Hg3ZnS2Se2 (Cmm2)

The starting structure is that of Cd3ZnS4 (P-43m), with half of the S replaced by Se and Cd replaced by Hg in one ordered arrangement.

We optimised the atoms and lattice with plane-wave r2SCAN in our DFT code, keeping the symmetry. For comparison we relaxed it with the hybrid HSE06 (VASP), PBEsol (our DFT code) and the machine-learned potential PET-OMAD-S.

Computing times, on virtual CPUs of a shared Intel Xeon server
Method | k-points | One run
r2SCAN (our DFT code) | 5×5×5 | 1.7 min on 1 CPU
r2SCAN (VASP) | 5×5×5 | not given
PBEsol (our DFT code) | 5×5×5 | 81 s on 1 CPU
rSCAN (VASP) | 5×5×5 | not given
TASK (VASP) | 5×5×5 | not given
B1WC (VASP) | 3×3×3 | not given
HSE06 (VASP) | 3×3×3 | not given
PET-OMAD-S | n/a | under 1 s on 1 CPU
One run is the wall time to compute the 8-atom cell from scratch, at fixed geometry with those k-points, plus any analysis of its bands, orbitals and charges, which differs between methods. Semilocal runs correct the energies, forces and stresses of B1WC (VASP) and HSE06 (VASP) for a coarse k-mesh, and a single run's time leaves them out.

Spin-orbit coupling is left out of the properties listed below, though the crystal holds Hg. The formation energy's elemental references include the S8 molecule. The HSE06 k-mesh is coarse, which can put its gap about 0.1 eV off.

{"space_group": "Cmm2 (No. 35)", "abc_angstrom": [8.33, 8.413, 5.914], "angles": [90, 90, 90], "sites": [["S", "4d", 0.237, 0, 0.2373], ["Zn", "2a", 0, 0, 0.0232], ["Se", "4e", 0, 0.2322, 0.7668], ["Hg", "4c", 0.25, 0.25, 0.4862], ["Hg", "2b", 0, 0.5, 0.9962]]}

Zn has 2 S at 2.35 and 2 Se at 2.47 Å; Hg has 2 S at 2.57 to 2.61 and 2 Se at 2.63 to 2.67 Å.

Property | r2SCAN | HSE06 | PBEsol | PET-OMAD-S
Band gap (eV) | 0.12 | 0.64 | 0.00 | n/a
Formation energy (eV/atom) | −0.395 | −0.406 | −0.325 | −0.319
Volume per atom (Å³) | 25.90 | 26.06 | 25.31 | 25.27
Bulk modulus (GPa) | n/a | n/a | 59 | 57
Harmonic-mean electron mass (m_e) | n/a | 0.059 | n/a | n/a
Harmonic-mean hole mass (m_e) | n/a | 0.18 | n/a | n/a

The r2SCAN gap is so narrow that the bands may be crossed or inverted.

At 0 K, r2SCAN finds no imaginary vibration at the zone centre.